Computed properties of BaAg2Ga (R-3m)

The starting structure is that of BaCu2Ga (R-3m), with Cu replaced by Ag.

Method
The geometry is from PBEsol (VASP, 450 eV cutoff) under symmetry constraints. Values from the machine-learned potential MACE-MPA-0 follow a separate relaxation.

Computing times, on virtual CPUs of a shared server
Method | k-points | One run
PBEsol (VASP) | 10×10×10 | 3.4 min on 1 CPU
MACE-MPA-0 | n/a | under 1 s on 1 CPU
One run is the wall time to compute the 4-atom cell from scratch, at fixed geometry with those k-points, plus any analysis of its bands, orbitals and charges, which differs between methods.

The density of states is a broadened average over interpolated bands, and can be 20% or more from the value at the Fermi level itself. The Fermi velocity is from interpolated bands, which at times puts it 10 to 20% too low.

Structure
The crystal is trigonal (R-3m). Its primitive cell in fractional coordinates:
a, b, c = 4.571, 4.571, 6.273 Å; α, β, γ = 111.36°, 111.36°, 60°
Ga 0.5 0.5 0.5
Ag 0.8046 0.8046 0.4137
Ag 0.1954 0.1954 0.5863
Ba 0 0 0

Stability
At 0 K, MACE-MPA-0 finds a vibration that is very soft or unstable.

Properties
Property | PBEsol | MACE-MPA-0
Formation energy (eV/atom) | −0.241 | −0.261
Volume per atom (Å³) | 25.74 | 27.43
Bulk modulus (GPa) | n/a | 33
Density of states at E_F (states/eV per atom) | 0.56 | n/a
Mean Fermi velocity (10⁵ m/s) | 5.6 | n/a

It has no band gap in PBEsol, and the states at the Fermi level are mainly Ga p, Ag d and Ag p.